Relaxed structures: NaS

The crystal structure of NaS was changed from P63/mmc to P-62m, R-3m or rocksalt. The composition was held, and the atoms and the lattice relaxed within each structure's symmetry.

NaS (Pm-3m), unstable to distortion according to a learned potential, relaxed in PBEsol (GPAW):
{"group": "Pm-3m", "cell": {"a": 3.345}, "sites": [["Na", "1a", 0, 0, 0], ["S", "1b", 0.5, 0.5, 0.5]]}

NaS (Fm-3m), unstable to distortion according to a learned potential, relaxed in PBEsol (GPAW):
{"group": "Fm-3m", "cell": {"a": 5.592}, "sites": [["Na", "4a", 0, 0, 0], ["S", "4b", 0, 0, 0.5]]}
